Relaxed structures: MnAl

In MnAl, every Mn atom was replaced by Ti, Co or Ni. Each began in the structure of MnAl, and the atoms and the lattice relaxed within its symmetry.

TiAl (P4/mmm), held on the lattice of MnAl, relaxed in PBE (VASP):
{"group": "P4/mmm", "cell": {"a": 2.748, "c": 3.5}, "sites": [["Al", "1a", 0, 0, 0], ["Ti", "1d", 0.5, 0.5, 0.5]]}
